PdTa2Se5 (Cmcm)

The starting structure is that of Ta2NiS5 (Cmcm), with Ni replaced by Pd and S replaced by Se.

Method
Structure relaxed by PBE+D3(BJ) in a DFT program. Relaxed separately: r2SCAN+D3(BJ).

Computing times, on virtual CPUs of a shared Intel Xeon (Granite Rapids) server
Method | k-points | One run
PBE+D3(BJ) | 10×10×2 | 1.7 min on 8 CPUs
r2SCAN+D3(BJ) | 10×10×2 | 68 s on 12 CPUs
One run is the wall time to compute the 16-atom cell from scratch, at fixed geometry with those k-points, plus any analysis of its bands, orbitals and charges, which differs between methods.

The density of states is a broadened average over interpolated bands, and can be 20% or more from the value at the Fermi level itself.

Properties
Property | PBE+D3(BJ) | r2SCAN+D3(BJ)
Formation energy (eV/atom) | −0.665 | −0.787
Volume per atom (Å³) | 22.10 | 22.89
Density of states within 0.4 eV of E_F (states/eV per atom) | 0.25 | 0.18

It has no band gap in PBE+D3(BJ), and the states at the Fermi level are mainly Ta d and Se p.

Structure
{"space_group": "Cmcm (No. 63)", "abc_angstrom": [3.495, 12.847, 15.746], "angles": [90, 90, 90], "sites": [["Se", "4c", 0, 0.3183, 0.25], ["Se", "8f", 0, 0.1546, 0.5546], ["Se", "8f", 0, 0.5621, 0.1212], ["Pd", "4c", 0, 0.6746, 0.25], ["Ta", "8f", 0, 0.2082, 0.109]]}